Crystal record: PdNi8CuSn2 (P3m1)

The starting structure is that of Ni3Sn (Fm-3m), with 1/9 of the Ni replaced by Cu and 1/3 of the Sn replaced by Pd in one ordered arrangement.

r2SCAN: meta-GGA DFT (our DFT code), gave the structure
HSE06: hybrid DFT (our DFT code), relaxed for itself
PBEsol: plane-wave DFT (our DFT code), relaxed for itself

Computing times, on virtual CPUs of a shared AMD EPYC server
Method | k-points | One run
r2SCAN (our DFT code) | 9×9×3 | 2.2 min on 1 CPU
r2SCAN (VASP) | 9×9×3 | not given
PBEsol (our DFT code) | 9×9×3 | 80 s on 1 CPU
mBEEF (VASP) | 9×9×3 | not given
r2SCAN+rVV10 (our DFT code) | 9×9×3 | 70 s on 1 CPU
HSE06 (our DFT code) | 9×9×3 | 1.7 min on 8 CPUs
HISS (our DFT code) | 9×9×3 | 2.3 min on 8 CPUs
One run is the wall time to compute the 12-atom cell from scratch, at fixed geometry with those k-points, plus any analysis of its bands, orbitals and charges, which differs between methods.

A machine-learned potential finds that this structure, once disturbed, distorts and gains at least 56 meV per atom. The properties listed below are for a state with no moment on Ni. HSE06 tends to make a metal's bands too wide and its moments too large, so a GGA is often nearer to measurement. The density of states is a broadened average over interpolated bands, and can be 20% or more from the value at the Fermi level itself.

Property | Method and value
Formation energy (eV/atom) | r2SCAN gives 0.039, HSE06 gives 0.034, PBEsol gives −0.035
Volume per atom (Å³) | r2SCAN gives 12.41, HSE06 gives 12.43, PBEsol gives 12.29
Density of states within 0.4 eV of E_F (states/eV per atom) | r2SCAN gives 1.12, HSE06 gives 0.59, PBEsol gives 1.23

It has no band gap in r2SCAN, and the states at the Fermi level are mainly Ni d. It has none in HSE06 or HISS either.

At 0 K, the machine-learned potential MACE-MPA-0 finds it unstable against strain. In r2SCAN it is unstable against its elements.

data_PdNi8CuSn2
_symmetry_space_group_name_H-M 'P3m1'
_symmetry_Int_Tables_number 156
_cell_length_a 4.118
_cell_length_b 4.118
_cell_length_c 10.142
_cell_angle_alpha 90
_cell_angle_beta 90
_cell_angle_gamma 120
loop_
_atom_site_label
_atom_site_fract_x
_atom_site_fract_y
_atom_site_fract_z
Ni1 0.3333 0.6667 0.8333
Ni2 0 0 0.7523
Ni3 0 0 0.4932
Ni4 0.3333 0.6667 0.5808
Ni5 0.6667 0.3333 0.4129
Ni6 0.6667 0.3333 0.172
Ni7 0 0 0.2537
Ni8 0.3333 0.6667 0.0885
Cu1 0.6667 0.3333 0.913
Pd1 0.3333 0.6667 0.3341
Sn1 0 0 0.0069
Sn2 0.6667 0.3333 0.6592